Relaxed structures: Cs2NaInI6

Hydrostatic pressure was applied to Cs2NaInI6. The atoms and the lattice relaxed at each pressure.

Cs2NaInI6 (P4/mmm), at 0.5 GPa, relaxed in PBEsol (VASP):
{"group": "P4/mmm", "cell": {"a": 5.951, "c": 11.848}, "sites": [["Cs", "2h", 0.5, 0.5, 0.2819], ["I", "2e", 0, 0.5, 0.5], ["I", "2f", 0, 0.5, 0], ["I", "2g", 0, 0, 0.2346], ["In", "1a", 0, 0, 0], ["Na", "1b", 0, 0, 0.5]]}

Cs2NaInI6 (P4/mmm), at 1 GPa, relaxed in PBEsol (VASP):
{"group": "P4/mmm", "cell": {"a": 5.903, "c": 11.706}, "sites": [["Cs", "2h", 0.5, 0.5, 0.2796], ["I", "2e", 0, 0.5, 0.5], ["I", "2f", 0, 0.5, 0], ["I", "2g", 0, 0, 0.2366], ["In", "1a", 0, 0, 0], ["Na", "1b", 0, 0, 0.5]]}

Cs2NaInI6 (P4/mmm), at 1.5 GPa, relaxed in PBEsol (VASP):
{"group": "P4/mmm", "cell": {"a": 5.86, "c": 11.592}, "sites": [["Cs", "2h", 0.5, 0.5, 0.278], ["I", "2e", 0, 0.5, 0.5], ["I", "2f", 0, 0.5, 0], ["I", "2g", 0, 0, 0.2382], ["In", "1a", 0, 0, 0], ["Na", "1b", 0, 0, 0.5]]}
